Relaxed structures: Zr4C3P

In Zr4C3P, one Zr atom in 24 (6-fold site) was replaced by Sc, Ti or Ta. All runs used one cell of 48 atoms, in which the atoms and the lattice relaxed.

Zr4C3P (P63/mmc), relaxed in r2SCAN:
{"group": "P6_3/mmc", "cell": {"a": 3.404, "c": 23.0}, "sites": [["C", "2a", 0, 0, 0], ["C", "4f", "1/3", "2/3", 0.1192], ["P", "2d", "1/3", "2/3", 0.75], ["Zr", "4e", 0, 0, 0.1713], ["Zr", "4f", "1/3", "2/3", 0.5569]]}

Zr4C3P (P63/mmc), relaxed in PBEsol:
{"group": "P6_3/mmc", "cell": {"a": 3.368, "c": 22.851}, "sites": [["C", "2a", 0, 0, 0], ["C", "4f", "1/3", "2/3", 0.1186], ["P", "2d", "1/3", "2/3", 0.75], ["Zr", "4e", 0, 0, 0.171], ["Zr", "4f", "1/3", "2/3", 0.5569]]}

Sc substituting for Zr (6-fold site) in Zr4C3P (P63/mmc), 1 in 24, relaxed in r2SCAN:
{"group": "P31m", "cell": {"a": 5.894, "c": 23.016}, "sites": [["C", "1a", 0, 0, 0.6192], ["C", "1a", 0, 0, 0.8811], ["C", "2b", "1/3", "2/3", 0.6192], ["C", "2b", "1/3", "2/3", 0.8807], ["C", "3c", 0, 0.3333, 0.3809], ["C", "3c", 0, 0.3357, 0.1197], ["C", "3c", 0, 0.6635, 0.9998], ["C", "3c", 0, 0.6667, 0.5], ["P", "1a", 0, 0, 0.2502], ["P", "2b", "1/3", "2/3", 0.25], ["P", "3c", 0, 0.3332, 0.75], ["Sc", "1a", 0, 0, 0.0573], ["Zr", "1a", 0, 0, 0.4431], ["Zr", "2b", "1/3", "2/3", 0.0567], ["Zr", "2b", "1/3", "2/3", 0.4431], ["Zr", "3c", 0, 0.332, 0.9433], ["Zr", "3c", 0, 0.3333, 0.5569], ["Zr", "3c", 0, 0.6663, 0.8286], ["Zr", "3c", 0, 0.6666, 0.3287], ["Zr", "3c", 0, 0.6666, 0.6712], ["Zr", "3c", 0, 0.668, 0.1708]]}

Sc substituting for Zr (6-fold site) in Zr4C3P (P63/mmc), 1 in 24, relaxed in PBEsol:
{"group": "P31m", "cell": {"a": 5.829, "c": 22.868}, "sites": [["C", "1a", 0, 0, 0.6186], ["C", "1a", 0, 0, 0.8817], ["C", "2b", "1/3", "2/3", 0.6186], ["C", "2b", "1/3", "2/3", 0.8814], ["C", "3c", 0, 0.3332, 0.3814], ["C", "3c", 0, 0.3353, 0.119], ["C", "3c", 0, 0.6643, 0.9999], ["C", "3c", 0, 0.6666, 0.5], ["P", "1a", 0, 0, 0.2501], ["P", "2b", "1/3", "2/3", 0.2499], ["P", "3c", 0, 0.3332, 0.75], ["Sc", "1a", 0, 0, 0.0571], ["Zr", "1a", 0, 0, 0.4431], ["Zr", "2b", "1/3", "2/3", 0.0567], ["Zr", "2b", "1/3", "2/3", 0.4431], ["Zr", "3c", 0, 0.3322, 0.9433], ["Zr", "3c", 0, 0.3333, 0.5569], ["Zr", "3c", 0, 0.6664, 0.829], ["Zr", "3c", 0, 0.6666, 0.329], ["Zr", "3c", 0, 0.6667, 0.6709], ["Zr", "3c", 0, 0.668, 0.1705]]}

Ti substituting for Zr (6-fold site) in Zr4C3P (P63/mmc), 1 in 24, relaxed in r2SCAN:
{"group": "P31m", "cell": {"a": 5.881, "c": 22.937}, "sites": [["C", "1a", 0, 0, 0.6194], ["C", "1a", 0, 0, 0.8824], ["C", "2b", "1/3", "2/3", 0.6194], ["C", "2b", "1/3", "2/3", 0.8822], ["C", "3c", 0, 0.3299, 0.1174], ["C", "3c", 0, 0.3334, 0.3801], ["C", "3c", 0, 0.6667, 0.4997], ["C", "3c", 0, 0.6742, 0.002], ["P", "1a", 0, 0, 0.2485], ["P", "2b", "1/3", "2/3", 0.2487], ["P", "3c", 0, 0.3333, 0.7508], ["Ti", "1a", 0, 0, 0.0561], ["Zr", "1a", 0, 0, 0.4425], ["Zr", "2b", "1/3", "2/3", 0.0571], ["Zr", "2b", "1/3", "2/3", 0.4425], ["Zr", "3c", 0, 0.3322, 0.9446], ["Zr", "3c", 0, 0.3333, 0.5569], ["Zr", "3c", 0, 0.6666, 0.3277], ["Zr", "3c", 0, 0.6666, 0.8298], ["Zr", "3c", 0, 0.6667, 0.6718], ["Zr", "3c", 0, 0.6679, 0.1695]]}

Ti substituting for Zr (6-fold site) in Zr4C3P (P63/mmc), 1 in 24, relaxed in PBEsol:
{"group": "P31m", "cell": {"a": 5.817, "c": 22.795}, "sites": [["C", "1a", 0, 0, 0.6188], ["C", "1a", 0, 0, 0.883], ["C", "2b", "1/3", "2/3", 0.6188], ["C", "2b", "1/3", "2/3", 0.8828], ["C", "3c", 0, 0.3292, 0.1167], ["C", "3c", 0, 0.3334, 0.3806], ["C", "3c", 0, 0.6667, 0.4997], ["C", "3c", 0, 0.6742, 0.0021], ["P", "1a", 0, 0, 0.2485], ["P", "2b", "1/3", "2/3", 0.2487], ["P", "3c", 0, 0.3334, 0.7508], ["Ti", "1a", 0, 0, 0.0563], ["Zr", "1a", 0, 0, 0.4425], ["Zr", "2b", "1/3", "2/3", 0.057], ["Zr", "2b", "1/3", "2/3", 0.4425], ["Zr", "3c", 0, 0.3326, 0.9447], ["Zr", "3c", 0, 0.3333, 0.5569], ["Zr", "3c", 0, 0.6666, 0.3279], ["Zr", "3c", 0, 0.6667, 0.6715], ["Zr", "3c", 0, 0.6667, 0.8302], ["Zr", "3c", 0, 0.6675, 0.1692]]}

Ta substituting for Zr (6-fold site) in Zr4C3P (P63/mmc), 1 in 24, relaxed in r2SCAN:
{"group": "P31m", "cell": {"a": 5.883, "c": 22.923}, "sites": [["C", "1a", 0, 0, 0.6194], ["C", "1a", 0, 0, 0.8823], ["C", "2b", "1/3", "2/3", 0.6194], ["C", "2b", "1/3", "2/3", 0.8822], ["C", "3c", 0, 0.3273, 0.1168], ["C", "3c", 0, 0.3334, 0.38], ["C", "3c", 0, 0.6667, 0.4998], ["C", "3c", 0, 0.6757, 0.002], ["P", "1a", 0, 0, 0.2482], ["P", "2b", "1/3", "2/3", 0.2486], ["P", "3c", 0, 0.3335, 0.7509], ["Ta", "1a", 0, 0, 0.0565], ["Zr", "1a", 0, 0, 0.4426], ["Zr", "2b", "1/3", "2/3", 0.0573], ["Zr", "2b", "1/3", "2/3", 0.4426], ["Zr", "3c", 0, 0.3333, 0.5569], ["Zr", "3c", 0, 0.3339, 0.9445], ["Zr", "3c", 0, 0.6662, 0.17], ["Zr", "3c", 0, 0.6667, 0.3278], ["Zr", "3c", 0, 0.6667, 0.6718], ["Zr", "3c", 0, 0.6669, 0.8298]]}

Ta substituting for Zr (6-fold site) in Zr4C3P (P63/mmc), 1 in 24, relaxed in PBEsol:
{"group": "P31m", "cell": {"a": 5.82, "c": 22.784}, "sites": [["C", "1a", 0, 0, 0.6188], ["C", "1a", 0, 0, 0.8828], ["C", "2b", "1/3", "2/3", 0.6188], ["C", "2b", "1/3", "2/3", 0.8827], ["C", "3c", 0, 0.3273, 0.1164], ["C", "3c", 0, 0.3334, 0.3806], ["C", "3c", 0, 0.6667, 0.4997], ["C", "3c", 0, 0.6748, 0.002], ["P", "1a", 0, 0, 0.2483], ["P", "2b", "1/3", "2/3", 0.2487], ["P", "3c", 0, 0.3335, 0.7508], ["Ta", "1a", 0, 0, 0.0567], ["Zr", "1a", 0, 0, 0.4425], ["Zr", "2b", "1/3", "2/3", 0.0572], ["Zr", "2b", "1/3", "2/3", 0.4426], ["Zr", "3c", 0, 0.3333, 0.5569], ["Zr", "3c", 0, 0.3341, 0.9445], ["Zr", "3c", 0, 0.6658, 0.1697], ["Zr", "3c", 0, 0.6667, 0.6714], ["Zr", "3c", 0, 0.6667, 0.3281], ["Zr", "3c", 0, 0.667, 0.8302]]}
